Relaxed structures: VMnGa

In VMnGa, every V atom was replaced by Nb, Hf or Ta. Each began in the structure of VMnGa, and the atoms and the lattice relaxed within its symmetry.

NbMnGa (I4mm), spin-polarized, relaxed in r2SCAN (VASP) (doubtful):
{"group": "I4mm", "cell": {"a": 3.271, "c": 8.623}, "sites": [["Ga", "2a", 0, 0, 0.3101], ["Mn", "2a", 0, 0, 0.6549], ["Nb", "2a", 0, 0, 0.9854]]}

HfMnGa (I4mm), relaxed in r2SCAN (VASP):
{"group": "I4mm", "cell": {"a": 3.206, "c": 8.926}, "sites": [["Ga", "2a", 0, 0, 0.2995], ["Hf", "2a", 0, 0, 0.9945], ["Mn", "2a", 0, 0, 0.6564]]}

TaMnGa (I4mm), spin-polarized, relaxed in r2SCAN (VASP) (doubtful):
{"group": "I4mm", "cell": {"a": 3.213, "c": 8.713}, "sites": [["Ga", "2a", 0, 0, 0.3083], ["Mn", "2a", 0, 0, 0.6537], ["Ta", "2a", 0, 0, 0.9884]]}

NbMnGa (I4mm), held on the lattice of VMnGa, relaxed in PBEsol (our DFT code):
{"group": "I4mm", "cell": {"a": 2.962, "c": 8.428}, "sites": [["Ga", "2a", 0, 0, 0.3039], ["Mn", "2a", 0, 0, 0.6535], ["Nb", "2a", 0, 0, 0.993]]}

NbMnGa (I4mm), held on the lattice of VMnGa, relaxed in r2SCAN (VASP):
{"group": "I4mm", "cell": {"a": 2.97, "c": 8.521}, "sites": [["Ga", "2a", 0, 0, 0.3033], ["Mn", "2a", 0, 0, 0.6534], ["Nb", "2a", 0, 0, 0.9937]]}
